Crystal record: Be6TeO5 (P31m)

Be6TeO5 was derived from BeO (P63mc) by replacing 16.7% of the O by Te in an ordered pattern.

Structure relaxed by r2SCAN in the program VASP. Also run on that structure: the hybrid HSE06 (VASP). Relaxed separately: PBEsol (VASP) and the machine-learned potential PET-OMAD-S.

Computing times, on virtual CPUs of a shared Intel Xeon server
Method | k-points | One run
r2SCAN (VASP) | 5×6×6 | 2.2 min on 1 CPU
PBEsol (VASP) | 5×6×6 | 40 s on 1 CPU
DD-PBE0 (VASP) | 3×3×3 | 2.9 min on 2 CPUs
HSE06 (VASP) | 3×3×3 | 3.7 min on 2 CPUs
PET-OMAD-S | n/a | under 1 s on 1 CPU
One run is the wall time to compute the 12-atom cell from scratch, at fixed geometry with those k-points, plus any analysis of its bands, orbitals and charges, which differs between methods. One run of DD-PBE0 (VASP) leaves out the run for its permittivity.

A machine-learned potential finds that this structure, once disturbed, distorts and gains at least 168 meV per atom. Spin-orbit coupling is left out of the properties listed below, though the crystal holds Te.

The crystal is trigonal (P31m). Its primitive cell in fractional coordinates:
a, b, c = 4.615, 5.221, 5.221 Å; α, β, γ = 60°, 90°, 90°
Be 0.8756 0.3333 0
Be 0.0095 0.6667 0.3333
Be 0.0095 0 0.6667
Be 0.5307 0.3333 0.5619
Be 0.5307 0.7715 0
Be 0.5307 0.8952 0.4381
Te 0.3703 0.3333 0
O 0.3885 0.6667 0.3333
O 0.3885 0 0.6667
O 0.878 0.3333 0.5931
O 0.878 0.7403 0
O 0.878 0.9264 0.4069

Property | Method and value
Band gap (eV) | r2SCAN gives 3.70, HSE06 gives 4.26, PBEsol gives 3.47
Formation energy (eV/atom) | r2SCAN gives −2.152, PBEsol gives −2.041
Volume per atom (Å³) | r2SCAN gives 9.08, PBEsol gives 8.97, PET-OMAD-S gives 9.01
Harmonic-mean electron mass (m_e) | r2SCAN gives 0.694, PBEsol gives 0.648
Long-wavelength refractive index | PBEsol gives 2.14

In r2SCAN the gap is indirect; the valence edge is mainly Te p and O p.

At 0 K, PBEsol finds it unstable, with imaginary vibration at the zone centre (down to 319i cm⁻¹).